Li2NiHfS4 (P2/m)

Li2NiHfS4 was modelled from Li2NiTiS4 (P2/m; itself made from LiVS2 by substitution) by replacing Ti by Hf.

Structure relaxed by PBEsol in the program VASP. Also run on that structure: the hybrid HSE06 (VASP) and rSCAN (GPAW). Relaxed separately: the machine-learned potential PET-OMat-S.

Computing times, on virtual CPUs of a shared server
Method | k-points | One run
PBEsol (VASP) | 6×11×6 | not given
rSCAN (GPAW) | 6×11×6 | 7.7 min on 6 CPUs
HSE06 (VASP) | 4×6×4 | not given
PET-OMat-S | n/a | under 1 s on 1 CPU
One run is the wall time to compute the 8-atom cell from scratch, at fixed geometry with those k-points, plus any analysis of its bands, orbitals and charges, which differs between methods.

The properties listed below are for a state with no moment on Ni. The formation energy's elemental references include the S8 molecule.

Monoclinic, P2/m (No. 10), with a = 6.165 Å, b = 3.435 Å, c = 6.245 Å, β = 98.1°
Li 1d (1/2, 0, 0), 1h (1/2, 1/2, 1/2)
S 2n (0.195, 1/2, 0.157), 2m (0.272, 0, 0.648)
Hf 1f (0, 1/2, 1/2)
Ni 1a (0, 0, 0)

Hf has 6 S at 2.49 to 2.60 Å; Ni has 4 S at 2.24 Å.

At 0 K, PBEsol finds it unstable, with imaginary vibration at the zone centre (down to 101i cm⁻¹).

Band gap (eV): PBEsol gives 0.02, HSE06 gives 1.40, rSCAN gives 0.22
Formation energy (eV/atom): PBEsol gives −1.167, PET-OMat-S gives −1.143
Volume per atom (Å³): PBEsol gives 16.37, PET-OMat-S gives 17.11
Bulk modulus (GPa): PBEsol gives 56, PET-OMat-S gives 51
Shear modulus (GPa): PBEsol gives 33, PET-OMat-S gives 31
Highest TO phonon at Γ (cm⁻¹): PBEsol gives 419, PET-OMat-S gives 396

Local-orbital PBE in the program CP2K has no result, as it failed a test of convergence.